Ba2Hg3Ni7O14 (C2/m)

The starting structure is that of Ba2Pd7Hg3O14 (C2/m), with Pd replaced by Ni.

VASP relaxed the atoms and the lattice in PBE+U, with PBE PAW potentials (O, Ni_pv, Ba_sv_GW, Hg), a 520 eV cutoff, Gaussian smearing of 0.05 eV, U = 6.2 eV on Ni d and 4×4×2 k-points along the computed cell's own vectors. r2SCAN was run once at that geometry, with no U, from the same starting spins. The spins are collinear and spin–orbit coupling is left out, so no moment has an orbital part. An atom's moment is the part within a sphere round it, so the atoms' moments needn't add up to the cell's. In a test, such moments on V to Ni lay typically 0.2 to 0.4 μB from measured ordered moments. In a test, a search of spin orders like the one below ended with antiparallel spins for three in four known antiferromagnets, and with parallel ones for seven in eight ferromagnets.

Computing times, on virtual CPUs of a shared server
Method | k-points | Work | Runs | Total CPU time
PBE+U (VASP) | 4×4×2 | 1 cell of 26 atoms, relaxed | 25 | 46 h
r2SCAN (VASP) | 4×4×2 | 1 cell of 26 atoms, fixed geometry | 1 | 2.1 h
A total includes any relaxation, mostly from another method's geometry, and further runs for band edges, spin states, other properties or references, whose cells and meshes can differ.

In a metal, r2SCAN tends to overstate moments. The PBE+U formation energy is against the pure elements, each relaxed by the same method but with no U on Ni. It includes the fitted corrections of Wang et al. (2021) that the Materials Project uses: −0.687 eV for each O and −2.541 eV for each Ni. In a test on known compounds, such values lay typically 0.05 eV per atom from measured enthalpies, and over 0.18 in one case of ten. It doesn't show whether the crystal is stable against other compounds.

The crystal is monoclinic, C2/m (No. 12), with a = 11.041 Å, b = 6.076 Å, c = 10.213 Å, β = 91.2°. These and the sites are of the conventional cell, and the computed one has 26 atoms.

Element | Site | Position | Spin moment in PBE+U (μB) | Spin moment in r2SCAN (μB)
O | 8j | 0.1019, 0.2090, 0.0843 | −0.11 | −0.03
O | 4i | 0.3084, 0, 0.0905 | 0.03 | 0.09
O | 8j | 0.2108, 0.2413, 0.3242 | −0.06 | 0.08
O | 4i | 0.3481, 0, 0.4855 | −0.13 | 0.03
O | 4i | 0.0076, 0, 0.6970 | 0.02 | 0.04
Ni | 2a | 0, 0, 0 | 0.02 | −0.01
Ni | 4i | 0.1616, 0, 0.2135 | 1.29 | 0.88
Ni | 4e | 1/4, 1/4, 0 | 0.02 | −0.01
Ni | 4f | 1/4, 1/4, 1/2 | 1.15 | 0.65
Ba | 4i | 0.5010, 0, 0.2672 | 0.00 | 0.00
Hg | 4i | 0.1879, 0, 0.7986 | 0.01 | 0.01
Hg | 2c | 0, 0, 1/2 | 0.01 | 0.00

Property | Method and value
Net spin moment of the 26-atom cell | PBE+U gives 3.99 μB, r2SCAN gives 3.68 μB
Formation energy | PBE+U gives −1.129 eV/atom
Volume | PBE+U gives 13.17 Å³ per atom

In PBE+U the state given has parallel spins, and no gap or one of under 0.1 eV. Its spins started with sizes of 3 μB on Ni. The crystal was first relaxed from a start with parallel spins, and two other patterns of signs were then tried at that geometry. The first state is the one given. The nearest other had antiparallel spins that cancel, and lay 3 meV per atom of Ni above it. So small a difference leaves the true order open. The relaxation kept the symmetry of the atoms and their starting spins. Any distortions of under 0.02 Å were then averaged out.